Relaxed structures: NbSe4

In NbSe4, one Nb atom in 6 was replaced by Zr, Ta or Bi. All runs used one cell of 30 atoms, in which the atoms and the lattice relaxed.

NbSe4 (C2/c), relaxed in r2SCAN:
{"group": "C2/c", "cell": {"a": 8.423, "b": 8.424, "c": 6.448, "beta": 90.01}, "sites": [["Nb", "4e", 0, 0, 0.75], ["Se", "8f", 0.101, 0.2351, 0.5], ["Se", "8f", 0.2352, 0.1011, 0]]}

NbSe4 (C2/c), relaxed in PBEsol:
{"group": "C2/c", "cell": {"a": 8.308, "b": 8.312, "c": 6.357, "beta": 90.01}, "sites": [["Nb", "4e", 0, 0, 0.25], ["Se", "8f", 0.0987, 0.2375, 0.5], ["Se", "8f", 0.2377, 0.0988, 0.0001]]}

NbSe4 (C2/c), relaxed in HSE06:
{"group": "C2/c", "cell": {"a": 8.349, "b": 8.355, "c": 6.387, "beta": 90.01}, "sites": [["Nb", "4e", 0, 0, 0.25], ["Se", "8f", 0.1017, 0.2362, 0.4999], ["Se", "8f", 0.2365, 0.1018, 0.9999]]}

NbSe4 (C2/c), relaxed in HISS:
{"group": "C2/c", "cell": {"a": 8.308, "b": 8.316, "c": 6.36, "beta": 90.01}, "sites": [["Nb", "4e", 0, 0.0001, 0.75], ["Se", "8f", 0.1033, 0.2372, 0.4999], ["Se", "8f", 0.2375, 0.1034, 0]]}

Zr substituting for Nb in NbSe4 (C2/c), 1 in 6, relaxed in r2SCAN:
{"group": "C2", "cell": {"a": 15.541, "b": 8.416, "c": 10.647, "beta": 94.98}, "sites": [["Nb", "2b", 0, 0.4155, 0.5], ["Nb", "4c", 0.1683, 0.416, 0.3303], ["Nb", "4c", 0.1757, 0.9173, 0.8237], ["Se", "4c", 0.0038, 0.5183, 0.2618], ["Se", "4c", 0.0097, 0.8129, 0.756], ["Se", "4c", 0.0485, 0.1819, 0.3496], ["Se", "4c", 0.053, 0.1512, 0.8426], ["Se", "4c", 0.117, 0.6489, 0.4839], ["Se", "4c", 0.1219, 0.6837, 0.9821], ["Se", "4c", 0.1613, 0.3144, 0.571], ["Se", "4c", 0.1652, 0.0222, 0.0687], ["Se", "4c", 0.1687, 0.3167, 0.0902], ["Se", "4c", 0.173, 0.016, 0.5877], ["Se", "4c", 0.2147, 0.6572, 0.1842], ["Se", "4c", 0.2187, 0.6766, 0.6815], ["Zr", "2a", 0, 0.9177, 0]]}

Zr substituting for Nb in NbSe4 (C2/c), 1 in 6, relaxed in PBEsol:
{"group": "C2", "cell": {"a": 15.305, "b": 8.309, "c": 10.496, "beta": 94.84}, "sites": [["Nb", "2b", 0, 0.4161, 0.5], ["Nb", "4c", 0.1661, 0.4165, 0.3323], ["Nb", "4c", 0.1737, 0.917, 0.8255], ["Se", "4c", 0.0025, 0.5159, 0.2595], ["Se", "4c", 0.0084, 0.8157, 0.7536], ["Se", "4c", 0.0492, 0.1794, 0.3514], ["Se", "4c", 0.0539, 0.1542, 0.845], ["Se", "4c", 0.1159, 0.6531, 0.4825], ["Se", "4c", 0.1209, 0.6796, 0.9796], ["Se", "4c", 0.1622, 0.3176, 0.5738], ["Se", "4c", 0.1665, 0.0182, 0.0708], ["Se", "4c", 0.1687, 0.3182, 0.0902], ["Se", "4c", 0.173, 0.0146, 0.5872], ["Se", "4c", 0.2154, 0.6571, 0.1853], ["Se", "4c", 0.2196, 0.6764, 0.6824], ["Zr", "2a", 0, 0.9168, 0]]}

Zr substituting for Nb in NbSe4 (C2/c), 1 in 6, relaxed in HSE06 (doubtful: the cells may differ in a second way, such as a distortion that only some of them made, so their differences needn't come from the stated change):
{"group": "C2", "cell": {"a": 15.438, "b": 8.344, "c": 10.57, "beta": 95.04}, "sites": [["Nb", "2b", 0, 0.4149, 0.5], ["Nb", "4c", 0.1709, 0.4159, 0.328], ["Nb", "4c", 0.1763, 0.9174, 0.8229], ["Se", "4c", 0.0044, 0.5188, 0.2621], ["Se", "4c", 0.0095, 0.8122, 0.7552], ["Se", "4c", 0.0486, 0.1819, 0.3488], ["Se", "4c", 0.0528, 0.1526, 0.8417], ["Se", "4c", 0.1177, 0.6482, 0.4847], ["Se", "4c", 0.1225, 0.6831, 0.9829], ["Se", "4c", 0.1615, 0.3124, 0.5706], ["Se", "4c", 0.1656, 0.024, 0.0688], ["Se", "4c", 0.1684, 0.317, 0.0884], ["Se", "4c", 0.1716, 0.0163, 0.586], ["Se", "4c", 0.215, 0.66, 0.1838], ["Se", "4c", 0.2179, 0.6736, 0.6816], ["Zr", "2a", 0, 0.9182, 0]]}

Zr substituting for Nb in NbSe4 (C2/c), 1 in 6, relaxed in HISS (doubtful: the cells may differ in a second way, such as a distortion that only some of them made, so their differences needn't come from the stated change):
{"group": "C2", "cell": {"a": 15.381, "b": 8.317, "c": 10.532, "beta": 95.07}, "sites": [["Nb", "2b", 0, 0.415, 0.5], ["Nb", "4c", 0.1723, 0.4158, 0.3269], ["Nb", "4c", 0.1767, 0.9173, 0.8225], ["Se", "4c", 0.0047, 0.5205, 0.2621], ["Se", "4c", 0.009, 0.8109, 0.7545], ["Se", "4c", 0.0482, 0.1822, 0.3477], ["Se", "4c", 0.0523, 0.1534, 0.8407], ["Se", "4c", 0.1184, 0.6479, 0.4858], ["Se", "4c", 0.1229, 0.6825, 0.9841], ["Se", "4c", 0.1615, 0.3107, 0.5705], ["Se", "4c", 0.1659, 0.0257, 0.0694], ["Se", "4c", 0.1682, 0.3155, 0.0876], ["Se", "4c", 0.1708, 0.0174, 0.5855], ["Se", "4c", 0.2147, 0.661, 0.1828], ["Se", "4c", 0.2172, 0.6723, 0.6809], ["Zr", "2a", 0, 0.9185, 0]]}

Ta substituting for Nb in NbSe4 (C2/c), 1 in 6, relaxed in r2SCAN:
{"group": "C2", "cell": {"a": 15.425, "b": 8.416, "c": 10.613, "beta": 94.44}, "sites": [["Nb", "2b", 0, 0.4151, 0.5], ["Nb", "4c", 0.1715, 0.4161, 0.3285], ["Nb", "4c", 0.1727, 0.9173, 0.8272], ["Se", "4c", 0.0063, 0.5173, 0.2611], ["Se", "4c", 0.0065, 0.8161, 0.7619], ["Se", "4c", 0.0502, 0.1831, 0.3482], ["Se", "4c", 0.0503, 0.1493, 0.8486], ["Se", "4c", 0.1173, 0.6865, 0.9838], ["Se", "4c", 0.1175, 0.6479, 0.4842], ["Se", "4c", 0.1609, 0.0198, 0.0704], ["Se", "4c", 0.1613, 0.313, 0.5712], ["Se", "4c", 0.1695, 0.3178, 0.0896], ["Se", "4c", 0.1699, 0.0157, 0.5889], ["Se", "4c", 0.216, 0.6573, 0.1839], ["Se", "4c", 0.2166, 0.676, 0.6834], ["Ta", "2a", 0, 0.9182, 0]]}

Ta substituting for Nb in NbSe4 (C2/c), 1 in 6, relaxed in PBEsol:
{"group": "C2", "cell": {"a": 15.197, "b": 8.312, "c": 10.467, "beta": 94.27}, "sites": [["Nb", "2b", 0, 0.416, 0.5], ["Nb", "4c", 0.1692, 0.4164, 0.331], ["Nb", "4c", 0.1701, 0.917, 0.8297], ["Se", "4c", 0.0049, 0.5153, 0.2589], ["Se", "4c", 0.005, 0.818, 0.7592], ["Se", "4c", 0.0508, 0.1802, 0.3502], ["Se", "4c", 0.0508, 0.1525, 0.8504], ["Se", "4c", 0.1166, 0.6819, 0.9821], ["Se", "4c", 0.1166, 0.6521, 0.4826], ["Se", "4c", 0.1622, 0.0165, 0.0731], ["Se", "4c", 0.1624, 0.3165, 0.5738], ["Se", "4c", 0.1697, 0.3192, 0.0899], ["Se", "4c", 0.17, 0.0144, 0.5891], ["Se", "4c", 0.2169, 0.6571, 0.1851], ["Se", "4c", 0.2173, 0.6762, 0.6844], ["Ta", "2a", 0, 0.9172, 0]]}

Ta substituting for Nb in NbSe4 (C2/c), 1 in 6, relaxed in HSE06 (doubtful: the cells may differ in a second way, such as a distortion that only some of them made, so their differences needn't come from the stated change):
{"group": "C2", "cell": {"a": 15.321, "b": 8.357, "c": 10.541, "beta": 94.48}, "sites": [["Nb", "2b", 0, 0.4152, 0.5], ["Nb", "4c", 0.1724, 0.4162, 0.3276], ["Nb", "4c", 0.1736, 0.9172, 0.8262], ["Se", "4c", 0.0063, 0.5183, 0.261], ["Se", "4c", 0.0067, 0.8153, 0.7612], ["Se", "4c", 0.05, 0.1831, 0.3476], ["Se", "4c", 0.0503, 0.1497, 0.8477], ["Se", "4c", 0.118, 0.6479, 0.4848], ["Se", "4c", 0.118, 0.6861, 0.9842], ["Se", "4c", 0.1613, 0.0209, 0.0702], ["Se", "4c", 0.1613, 0.312, 0.5709], ["Se", "4c", 0.169, 0.3176, 0.0887], ["Se", "4c", 0.1695, 0.0158, 0.588], ["Se", "4c", 0.2159, 0.6588, 0.1837], ["Se", "4c", 0.2165, 0.6744, 0.6831], ["Ta", "2a", 0, 0.9181, 0]]}

Ta substituting for Nb in NbSe4 (C2/c), 1 in 6, relaxed in HISS (doubtful: the cells may differ in a second way, such as a distortion that only some of them made, so their differences needn't come from the stated change):
{"group": "C2", "cell": {"a": 15.27, "b": 8.318, "c": 10.504, "beta": 94.51}, "sites": [["Nb", "2b", 0, 0.4152, 0.5], ["Nb", "4c", 0.1735, 0.4161, 0.3264], ["Nb", "4c", 0.1743, 0.9172, 0.8256], ["Se", "4c", 0.0064, 0.5198, 0.2608], ["Se", "4c", 0.0065, 0.8139, 0.7609], ["Se", "4c", 0.0496, 0.1831, 0.3465], ["Se", "4c", 0.0498, 0.1502, 0.8467], ["Se", "4c", 0.1184, 0.6859, 0.9854], ["Se", "4c", 0.1185, 0.6476, 0.4858], ["Se", "4c", 0.1612, 0.3102, 0.5706], ["Se", "4c", 0.1613, 0.0229, 0.0705], ["Se", "4c", 0.1686, 0.3162, 0.0877], ["Se", "4c", 0.1691, 0.0168, 0.5874], ["Se", "4c", 0.2155, 0.6602, 0.1828], ["Se", "4c", 0.216, 0.673, 0.6825], ["Ta", "2a", 0, 0.9184, 0]]}

Bi substituting for Nb in NbSe4 (C2/c), 1 in 6, relaxed in r2SCAN:
{"group": "C2", "cell": {"a": 15.838, "b": 8.459, "c": 10.799, "beta": 96.17}, "sites": [["Bi", "2a", 0, 0.9138, 0], ["Nb", "2b", 0, 0.4167, 0.5], ["Nb", "4c", 0.1546, 0.4171, 0.3402], ["Nb", "4c", 0.1786, 0.9178, 0.8199], ["Se", "4c", 0.0032, 0.518, 0.7368], ["Se", "4c", 0.0168, 0.8083, 0.7431], ["Se", "4c", 0.0442, 0.1791, 0.3538], ["Se", "4c", 0.0602, 0.1547, 0.8312], ["Se", "4c", 0.1148, 0.6526, 0.4829], ["Se", "4c", 0.1304, 0.6774, 0.975], ["Se", "4c", 0.1609, 0.3183, 0.5719], ["Se", "4c", 0.1681, 0.3132, 0.0972], ["Se", "4c", 0.1743, 0.024, 0.0644], ["Se", "4c", 0.1817, 0.0176, 0.59], ["Se", "4c", 0.2103, 0.65, 0.1839], ["Se", "4c", 0.2235, 0.6868, 0.6763]]}

Bi substituting for Nb in NbSe4 (C2/c), 1 in 6, relaxed in PBEsol:
{"group": "C2", "cell": {"a": 15.587, "b": 8.324, "c": 10.638, "beta": 96.3}, "sites": [["Bi", "2a", 0, 0.913, 0], ["Nb", "2b", 0, 0.4156, 0.5], ["Nb", "4c", 0.1567, 0.4172, 0.3375], ["Nb", "4c", 0.1791, 0.9184, 0.8186], ["Se", "4c", 0.0039, 0.5151, 0.7385], ["Se", "4c", 0.0161, 0.8114, 0.7395], ["Se", "4c", 0.0455, 0.1769, 0.3544], ["Se", "4c", 0.0622, 0.1579, 0.8333], ["Se", "4c", 0.1138, 0.6548, 0.4819], ["Se", "4c", 0.1307, 0.6741, 0.9703], ["Se", "4c", 0.162, 0.32, 0.5733], ["Se", "4c", 0.1665, 0.3168, 0.0947], ["Se", "4c", 0.1769, 0.0212, 0.0648], ["Se", "4c", 0.1804, 0.016, 0.5859], ["Se", "4c", 0.2101, 0.6543, 0.1857], ["Se", "4c", 0.2245, 0.6816, 0.6778]]}

Bi substituting for Nb in NbSe4 (C2/c), 1 in 6, relaxed in HSE06:
{"group": "C2", "cell": {"a": 15.73, "b": 8.401, "c": 10.723, "beta": 96.18}, "sites": [["Bi", "2a", 0, 0.9133, 0], ["Nb", "2b", 0, 0.4171, 0.5], ["Nb", "4c", 0.1532, 0.4174, 0.3417], ["Nb", "4c", 0.1776, 0.9175, 0.8207], ["Se", "4c", 0.0039, 0.5182, 0.7371], ["Se", "4c", 0.0166, 0.8079, 0.7416], ["Se", "4c", 0.0437, 0.1785, 0.3538], ["Se", "4c", 0.0605, 0.1562, 0.8309], ["Se", "4c", 0.1147, 0.6543, 0.4834], ["Se", "4c", 0.1309, 0.6756, 0.9744], ["Se", "4c", 0.1611, 0.3179, 0.5728], ["Se", "4c", 0.1688, 0.3123, 0.0981], ["Se", "4c", 0.1752, 0.0235, 0.0651], ["Se", "4c", 0.182, 0.019, 0.5904], ["Se", "4c", 0.2103, 0.6489, 0.1832], ["Se", "4c", 0.223, 0.6876, 0.6751]]}

Bi substituting for Nb in NbSe4 (C2/c), 1 in 6, relaxed in HISS:
{"group": "C2", "cell": {"a": 15.666, "b": 8.362, "c": 10.672, "beta": 96.17}, "sites": [["Bi", "2a", 0, 0.9139, 0], ["Nb", "2b", 0, 0.4173, 0.5], ["Nb", "4c", 0.1535, 0.4172, 0.342], ["Nb", "4c", 0.1768, 0.9172, 0.8218], ["Se", "4c", 0.0034, 0.5202, 0.7376], ["Se", "4c", 0.0157, 0.8074, 0.7408], ["Se", "4c", 0.0434, 0.1782, 0.3526], ["Se", "4c", 0.06, 0.1584, 0.8307], ["Se", "4c", 0.1156, 0.6548, 0.4843], ["Se", "4c", 0.1305, 0.6738, 0.9759], ["Se", "4c", 0.1614, 0.3166, 0.5735], ["Se", "4c", 0.1693, 0.3103, 0.0977], ["Se", "4c", 0.1754, 0.0237, 0.0669], ["Se", "4c", 0.1813, 0.0205, 0.5907], ["Se", "4c", 0.2104, 0.649, 0.182], ["Se", "4c", 0.2221, 0.6871, 0.6747]]}
